Relaxed structures: MgScTiS4

In MgScTiS4, one Ti atom in 4 was replaced by Co, Sn or Hf. All runs used one cell of 28 atoms, in which the atoms and the lattice relaxed.

MgScTiS4 (Imma), spin-polarized, relaxed in PBEsol:
{"group": "Imma", "cell": {"a": 7.196, "b": 7.47, "c": 10.446}, "sites": [["Mg", "4e", 0, 0.25, 0.6286], ["S", "8h", 0, 0.0223, 0.2451], ["S", "8i", 0.2394, 0.25, 0.0149], ["Sc", "4a", 0, 0, 0], ["Ti", "4c", 0.25, 0.25, 0.25]]}

MgScTiS4 (Imma), spin-polarized, relaxed in HSE06:
{"group": "Imma", "cell": {"a": 7.418, "b": 7.488, "c": 10.502}, "sites": [["Mg", "4e", 0, 0.25, 0.626], ["S", "8h", 0, 0.022, 0.2453], ["S", "8i", 0.2368, 0.25, 0.0118], ["Sc", "4a", 0, 0, 0], ["Ti", "4c", 0.25, 0.25, 0.25]]}

Co substituting for Ti in MgScTiS4 (Imma), 1 in 4, spin-polarized, relaxed in PBEsol:
{"group": "P2/m", "cell": {"a": 7.228, "b": 7.413, "c": 10.318, "beta": 90.21}, "sites": [["Co", "1b", 0, 0.5, 0], ["Mg", "2m", 0.252, 0, 0.8843], ["Mg", "2n", 0.2431, 0.5, 0.6278], ["S", "2m", 0.0079, 0, 0.2632], ["S", "2m", 0.4878, 0, 0.2626], ["S", "2n", 0.0097, 0.5, 0.2237], ["S", "2n", 0.4863, 0.5, 0.2374], ["S", "4o", 0.2425, 0.2852, 0.0006], ["S", "4o", 0.2491, 0.2281, 0.4954], ["Sc", "4o", 0.2455, 0.2517, 0.2453], ["Ti", "1c", 0, 0, 0.5], ["Ti", "1e", 0.5, 0.5, 0], ["Ti", "1g", 0.5, 0, 0.5]]}

Co substituting for Ti in MgScTiS4 (Imma), 1 in 4, spin-polarized, relaxed in HSE06:
{"group": "P2/m", "cell": {"a": 7.413, "b": 7.474, "c": 10.448, "beta": 90.1}, "sites": [["Co", "1b", 0, 0.5, 0], ["Mg", "2m", 0.256, 0, 0.8777], ["Mg", "2n", 0.2441, 0.5, 0.6259], ["S", "2m", 0.0114, 0, 0.258], ["S", "2m", 0.4853, 0, 0.263], ["S", "2n", 0.0158, 0.5, 0.2364], ["S", "2n", 0.4888, 0.5, 0.2345], ["S", "4o", 0.2491, 0.2287, 0.4954], ["S", "4o", 0.2599, 0.2767, 0.0035], ["Sc", "4o", 0.247, 0.2503, 0.2488], ["Ti", "1c", 0, 0, 0.5], ["Ti", "1e", 0.5, 0.5, 0], ["Ti", "1g", 0.5, 0, 0.5]]}

Sn substituting for Ti in MgScTiS4 (Imma), 1 in 4, spin-polarized, relaxed in r2SCAN:
{"group": "P2/m", "cell": {"a": 7.525, "b": 7.488, "c": 10.551, "beta": 91.0}, "sites": [["Mg", "2m", 0.2506, 0, 0.624], ["Mg", "2n", 0.2554, 0.5, 0.873], ["S", "2m", 0.0073, 0, 0.237], ["S", "2m", 0.4732, 0, 0.2547], ["S", "2n", 0.0071, 0.5, 0.265], ["S", "2n", 0.4809, 0.5, 0.2596], ["S", "4o", 0.2336, 0.2326, 0.0081], ["S", "4o", 0.2492, 0.2739, 0.4982], ["Sc", "4o", 0.2431, 0.2514, 0.2556], ["Sn", "1d", 0.5, 0, 0], ["Ti", "1a", 0, 0, 0], ["Ti", "1f", 0, 0.5, 0.5], ["Ti", "1h", 0.5, 0.5, 0.5]]}

Sn substituting for Ti in MgScTiS4 (Imma), 1 in 4, spin-polarized, relaxed in PBEsol:
{"group": "P2/m", "cell": {"a": 7.455, "b": 7.439, "c": 10.431, "beta": 91.42}, "sites": [["Mg", "2m", 0.2532, 0, 0.6239], ["Mg", "2n", 0.2596, 0.5, 0.8741], ["S", "2m", 0.0036, 0, 0.2368], ["S", "2m", 0.4671, 0, 0.2581], ["S", "2n", 0.0043, 0.5, 0.2663], ["S", "2n", 0.4776, 0.5, 0.2623], ["S", "4o", 0.2298, 0.2338, 0.0103], ["S", "4o", 0.2481, 0.278, 0.5009], ["Sc", "4o", 0.2387, 0.2507, 0.2568], ["Sn", "1d", 0.5, 0, 0], ["Ti", "1a", 0, 0, 0], ["Ti", "1f", 0, 0.5, 0.5], ["Ti", "1h", 0.5, 0.5, 0.5]]}

Sn substituting for Ti in MgScTiS4 (Imma), 1 in 4, spin-polarized, relaxed in HSE06:
{"group": "P2/m", "cell": {"a": 7.545, "b": 7.5, "c": 10.513, "beta": 90.76}, "sites": [["Mg", "2m", 0.2519, 0, 0.6227], ["Mg", "2n", 0.2536, 0.5, 0.8734], ["S", "2m", 0.0086, 0, 0.2378], ["S", "2m", 0.4726, 0, 0.2544], ["S", "2n", 0.0095, 0.5, 0.2637], ["S", "2n", 0.4812, 0.5, 0.2605], ["S", "4o", 0.2363, 0.2328, 0.0085], ["S", "4o", 0.2493, 0.2755, 0.4982], ["Sc", "4o", 0.2435, 0.2514, 0.2548], ["Sn", "1d", 0.5, 0, 0], ["Ti", "1a", 0, 0, 0], ["Ti", "1f", 0, 0.5, 0.5], ["Ti", "1h", 0.5, 0.5, 0.5]]}

Hf substituting for Ti in MgScTiS4 (Imma), 1 in 4, spin-polarized, relaxed in r2SCAN:
{"group": "P2/m", "cell": {"a": 7.403, "b": 7.522, "c": 10.57, "beta": 90.27}, "sites": [["Hf", "1d", 0.5, 0, 0], ["Mg", "2m", 0.2464, 0, 0.6227], ["Mg", "2n", 0.2532, 0.5, 0.874], ["S", "2m", 0.012, 0, 0.2365], ["S", "2m", 0.4859, 0, 0.2405], ["S", "2n", 0.0101, 0.5, 0.2609], ["S", "2n", 0.4851, 0.5, 0.2611], ["S", "4o", 0.2487, 0.2321, 0.0061], ["S", "4o", 0.2498, 0.2697, 0.4955], ["Sc", "4o", 0.2462, 0.2543, 0.2552], ["Ti", "1a", 0, 0, 0], ["Ti", "1f", 0, 0.5, 0.5], ["Ti", "1h", 0.5, 0.5, 0.5]]}

Hf substituting for Ti in MgScTiS4 (Imma), 1 in 4, spin-polarized, relaxed in PBEsol:
{"group": "P2/m", "cell": {"a": 7.256, "b": 7.486, "c": 10.477, "beta": 90.38}, "sites": [["Hf", "1d", 0.5, 0, 0], ["Mg", "2m", 0.2467, 0, 0.6209], ["Mg", "2n", 0.2541, 0.5, 0.8756], ["S", "2m", 0.0098, 0, 0.2353], ["S", "2m", 0.4854, 0, 0.2412], ["S", "2n", 0.0083, 0.5, 0.2648], ["S", "2n", 0.4851, 0.5, 0.2643], ["S", "4o", 0.2451, 0.2326, 0.0071], ["S", "4o", 0.2497, 0.2729, 0.4969], ["Sc", "4o", 0.2453, 0.2527, 0.2549], ["Ti", "1a", 0, 0, 0], ["Ti", "1f", 0, 0.5, 0.5], ["Ti", "1h", 0.5, 0.5, 0.5]]}

Hf substituting for Ti in MgScTiS4 (Imma), 1 in 4, spin-polarized, relaxed in HSE06:
{"group": "P2/m", "cell": {"a": 7.406, "b": 7.522, "c": 10.575, "beta": 90.2}, "sites": [["Hf", "1d", 0.5, 0, 0], ["Mg", "2m", 0.2462, 0, 0.6215], ["Mg", "2n", 0.2525, 0.5, 0.8731], ["S", "2m", 0.012, 0, 0.2354], ["S", "2m", 0.4859, 0, 0.2404], ["S", "2n", 0.0117, 0.5, 0.2603], ["S", "2n", 0.4838, 0.5, 0.2601], ["S", "4o", 0.2482, 0.2313, 0.006], ["S", "4o", 0.2497, 0.2688, 0.4941], ["Sc", "4o", 0.2466, 0.2539, 0.2553], ["Ti", "1a", 0, 0, 0], ["Ti", "1f", 0, 0.5, 0.5], ["Ti", "1h", 0.5, 0.5, 0.5]]}
